Relaxed structures: Ga2AlAs3

The amount of Ge in strained Ga2AlAs3 was varied, by putting it in place of one As atom (next to 2 Al and 2 Ga) in cells of 30 and 12 atoms. In each cell the atoms and the lattice normal to the strained plane relaxed.

Ge substituting for As (next to 2 Al and 2 Ga) in Ga2AlAs3 (I-4m2), under -1.2% of biaxial strain in the (001) plane, 6.67% Ge, relaxed in PBEsol (GPAW):
30
Lattice="3.9633 -7.9266 0 -7.9266 -3.9633 0 -1.9817 -5.945 -8.6667" pbc="T T T"
Al -1.993 -13.869 -8.665
Al -5.933 -9.911 -8.665
As -3.97 -13.865 -7.22
As -0.005 -13.856 -7.232
As -7.921 -9.924 -7.232
As -3.957 -9.915 -7.22
As 0 -9.908 -7.232
Ga -3.963 -11.89 -5.763
Ga 0.007 -11.882 -5.764
Ga -7.92 -7.938 -5.79
Ga -3.97 -7.915 -5.79
Ga -0.007 -7.934 -5.764
As -5.946 -11.897 -4.332
As -1.981 -11.883 -4.332
As -5.945 -7.927 -4.337
As -1.999 -7.939 -4.342
As -1.965 -3.951 -4.342
Ga -5.965 -9.913 -2.889
Ga -1.946 -9.903 -2.852
Ga 1.946 -9.914 -2.852
Ga -5.925 -5.941 -2.889
Ga -1.982 -5.945 -2.906
As -3.977 -9.917 -1.46
As 0.014 -1.973 -1.46
Ge 0 -9.908 -1.437
As -3.948 -5.959 -1.441
As -0.016 -5.931 -1.441
Al -3.963 -11.89 -0.005
Al -3.962 -7.946 -0.005
Al -0.001 -3.944 -0.005

Ge substituting for As (next to 2 Al and 2 Ga) in Ga2AlAs3 (I-4m2), under -1.2% of biaxial strain in the (001) plane, 16.7% Ge, relaxed in PBEsol (GPAW):
12
Lattice="3.9633 -3.9633 0 -3.9633 -3.9633 0 1.9817 -1.9817 -8.7729" pbc="T T T"
Al 1.98 -5.951 -8.756
Al -1.98 -5.938 -8.756
As 0 -5.945 -7.298
As 3.963 -5.945 -7.309
Ga 0.012 -3.958 -5.848
Ga 3.951 -3.969 -5.848
As 1.982 -7.927 -4.409
As 1.982 -3.963 -4.386
Ga 2.022 -5.952 -2.934
Ga 1.941 -1.975 -2.934
As 0 -5.945 -1.483
Ge 0 -1.982 -1.449
